Relaxed structures: InAlAsSb

Biaxial strain was applied to InAlAsSb in the (001) plane. Positive strain is tensile. Indices refer to the conventional cell of the ordered crystal (Pmm2). On the tetragonal axes of the simpler crystal in which As and Sb aren't told apart, (001) is of the type {001}. The atoms and the rest of the lattice relaxed, so that the only stress is the imposed one.

InAlAsSb (Pmm2), -1% biaxial strain in the (001) plane, relaxed in PBE (GPAW):
{"group": "Pmm2", "cell": {"a": 4.301, "b": 4.343, "c": 6.246}, "sites": [["Al", "1a", 0, 0, 0.9833], ["As", "1c", 0.5, 0, 0.7685], ["In", "1d", 0.5, 0.5, 0.5176], ["Sb", "1b", 0, 0.5, 0.2305]]}

InAlAsSb (Pmm2), -0.5% biaxial strain in the (001) plane, relaxed in PBE (GPAW):
{"group": "Pmm2", "cell": {"a": 4.323, "b": 4.365, "c": 6.215}, "sites": [["Al", "1a", 0, 0, 0.9833], ["As", "1c", 0.5, 0, 0.7686], ["In", "1d", 0.5, 0.5, 0.5177], ["Sb", "1b", 0, 0.5, 0.2304]]}

InAlAsSb (Pmm2), +0.5% biaxial strain in the (001) plane, relaxed in PBE (GPAW):
{"group": "Pmm2", "cell": {"a": 4.367, "b": 4.409, "c": 6.153}, "sites": [["Al", "1a", 0, 0, 0.9832], ["As", "1c", 0.5, 0, 0.7688], ["In", "1d", 0.5, 0.5, 0.5178], ["Sb", "1b", 0, 0.5, 0.2302]]}

InAlAsSb (Pmm2), +1% biaxial strain in the (001) plane, relaxed in PBE (GPAW):
{"group": "Pmm2", "cell": {"a": 4.388, "b": 4.431, "c": 6.121}, "sites": [["Al", "1a", 0, 0, 0.9831], ["As", "1c", 0.5, 0, 0.769], ["In", "1d", 0.5, 0.5, 0.5179], ["Sb", "1b", 0, 0.5, 0.23]]}

InAlAsSb (Pmm2), +1% biaxial strain in the (001) plane, other dimensions held, relaxed in PBE (GPAW):
{"group": "Pmm2", "cell": {"a": 4.388, "b": 4.431, "c": 6.184}, "sites": [["Al", "1a", 0, 0, 0.9833], ["As", "1c", 0.5, 0, 0.7687], ["In", "1d", 0.5, 0.5, 0.5177], ["Sb", "1b", 0, 0.5, 0.2303]]}
